K2NaMnAs2 (Ibam)

The starting structure is that of K2NaAlAs2 (Ibam), with Al replaced by Mn.

Method
VASP relaxed the atoms and the lattice in PBE, with PBE PAW potentials (Na_pv, K_sv, Mn_pv, As), a 520 eV cutoff, Gaussian smearing of 0.1 eV and 4×4×4 k-points along the computed cell's own vectors. The spins are collinear and spin–orbit coupling is left out, so no moment has an orbital part. An atom's moment is the part within a sphere round it, so the atoms' moments needn't add up to the cell's. In a test, such moments on V to Ni lay typically 0.2 to 0.4 μB from measured ordered moments. In a test, a search of spin orders like the one below ended with antiparallel spins for three in four known antiferromagnets, and with parallel ones for seven in eight ferromagnets.

Computing times, on virtual CPUs of a shared server
Method | k-points | Work | Runs | Total CPU time
PBE (VASP) | 4×4×4 | 1 cell of 12 atoms, relaxed | 7 | 14 h
A total includes any relaxation, mostly from another method's geometry, and further runs for band edges, spin states, other properties or references, whose cells and meshes can differ.

The PBE formation energy is against the pure elements, each relaxed by the same method, and has no fitted corrections. In a test on known compounds, such values lay typically 0.05 eV per atom from measured enthalpies, and over 0.18 in one case of ten. It doesn't show whether the crystal is stable against other compounds.

Results
Property | Method and value
Net spin moment of the 12-atom cell | PBE gives 8.00 μB
Formation energy | PBE gives −0.381 eV/atom
Volume | PBE gives 28.29 Å³ per atom

In PBE the state given has parallel spins, and no gap or one of under 0.1 eV. Its spins started with sizes of 4 μB on Mn. The crystal was first relaxed from a start with parallel spins, and two other patterns of signs were then tried at that geometry. The first state is the one given. The nearest other had antiparallel spins that cancel, and lay 15 meV per atom of Mn above it. An order that wasn't tried may lie lower. The relaxation kept the symmetry of the atoms and their starting spins. Any distortions of under 0.02 Å were then averaged out.

Structure
The crystal is orthorhombic (Ibam). Its 12-atom cell in extended XYZ format, in Å:
12
Lattice="0 0 6.5868 6.953 0 0 -3.4765 7.4135 3.2934" pbc="T T T"
Na 3.477 0 1.647
Na 3.477 0 4.94
K 1.754 2.599 3.293
K -1.723 4.814 3.293
K 1.723 4.814 6.587
K 5.199 2.599 6.587
Mn 0 0 1.647
Mn 0 0 4.94
As 1.385 1.324 6.587
As 2.091 6.089 3.293
As -2.091 6.089 6.587
As 5.568 1.324 3.293

Spin moments in μB, in the same order of atoms:
PBE: 0.01 0.01 0.01 0.01 0.01 0.01 3.68 3.68 −0.07 −0.07 −0.07 −0.07